Relaxed structures: Ti2SiGe

Films of Ti2SiGe with (100) faces were cut to different thicknesses. Each has the bulk's composition, and bare surfaces. Indices refer to the conventional cell of the ordered crystal (C2/m). The in-plane lattice was held at the bulk's, and all atoms relaxed.

Ti2SiGe (C2/m), relaxed in LDA (CP2K):
{"group": "C2/m", "cell": {"a": 4.355, "b": 3.589, "c": 7.471, "beta": 95.58}, "sites": [["Ge", "2d", 0, 0.5, 0.5], ["Si", "2b", 0, 0.5, 0], ["Ti", "4i", 0.0045, 0, 0.242]]}

The (100) surface of Ti2SiGe (C2/m), 4.3 Å film, relaxed in PBEsol (GPAW):
8
Lattice="7.5397 0 0 0 3.6368 0 0 0 15.2082" pbc="T T F"
Ge 2.193 0 6.503
Ti 0.293 1.818 6.561
Ti 4.092 1.818 6.561
Si 5.962 0 6.679
Si 5.962 1.818 8.529
Ti 0.293 0 8.647
Ti 4.092 0 8.647
Ge 2.193 1.818 8.705

The (100) surface of Ti2SiGe (C2/m), 4.3 Å film, relaxed in LDA (CP2K):
8
Lattice="7.4737 0 0 0 3.5892 0 0 0 15.2082" pbc="T T F"
Ge 2.173 0 6.496
Ti 0.297 1.795 6.568
Ti 4.05 1.795 6.568
Si 5.91 0 6.674
Si 5.91 1.795 8.535
Ti 0.297 0 8.64
Ti 4.05 0 8.64
Ge 2.173 1.795 8.712

The (100) surface of Ti2SiGe (C2/m), 6.5 Å film, relaxed in PBEsol (GPAW):
12
Lattice="7.5397 0 0 0 3.6368 0 0 0 17.3817" pbc="T T F"
Ge 2.289 0 6.45
Ti 0.369 1.818 6.589
Ti 4.208 1.818 6.589
Si 6.058 0 6.73
Ti 0.412 0 8.691
Ti 4.165 0 8.691
Ge 2.289 1.818 8.691
Si 6.059 1.818 8.691
Si 6.059 0 10.652
Ti 0.369 1.818 10.792
Ti 4.209 1.818 10.792
Ge 2.289 0 10.932

The (100) surface of Ti2SiGe (C2/m), 6.5 Å film, relaxed in LDA (CP2K):
12
Lattice="7.4737 0 0 0 3.5892 0 0 0 17.3817" pbc="T T F"
Ge 2.269 0 6.451
Ti 0.371 1.795 6.605
Ti 4.166 1.795 6.605
Si 6.005 0 6.731
Ti 0.414 0 8.691
Ti 4.124 0 8.691
Ge 2.269 1.795 8.691
Si 6.005 1.795 8.691
Si 6.005 0 10.651
Ti 0.371 1.795 10.777
Ti 4.166 1.795 10.777
Ge 2.269 0 10.931

The (100) surface of Ti2SiGe (C2/m), 8.7 Å film, relaxed in PBEsol (GPAW):
16
Lattice="7.5397 0 0 0 3.6368 0 0 0 19.5552" pbc="T T F"
Ge 2.389 0 6.427
Ti 0.461 1.818 6.519
Ti 4.318 1.818 6.518
Si 6.159 0 6.698
Ge 2.388 1.818 8.622
Ti 0.476 0 8.651
Ti 4.3 0 8.65
Si 6.158 1.818 8.668
Ge 2.381 0 10.934
Si 6.151 0 10.887
Ti 0.469 1.818 10.905
Ti 4.294 1.818 10.904
Si 6.15 1.818 12.857
Ti 0.452 0 13.037
Ti 4.309 0 13.036
Ge 2.38 1.818 13.128

The (100) surface of Ti2SiGe (C2/m), 8.7 Å film, relaxed in LDA (CP2K):
16
Lattice="7.4737 0 0 0 3.5892 0 0 0 19.5552" pbc="T T F"
Ge 2.376 0 6.43
Ti 0.472 1.795 6.546
Ti 4.282 1.795 6.544
Si 6.114 0 6.715
Ge 2.374 1.795 8.627
Ti 0.487 0 8.661
Ti 4.262 0 8.658
Si 6.111 1.795 8.68
Ge 2.353 0 10.928
Si 6.09 0 10.875
Ti 0.466 1.795 10.897
Ti 4.241 1.795 10.894
Si 6.088 1.795 12.84
Ti 0.446 0 13.011
Ti 4.256 0 13.01
Ge 2.351 1.795 13.126
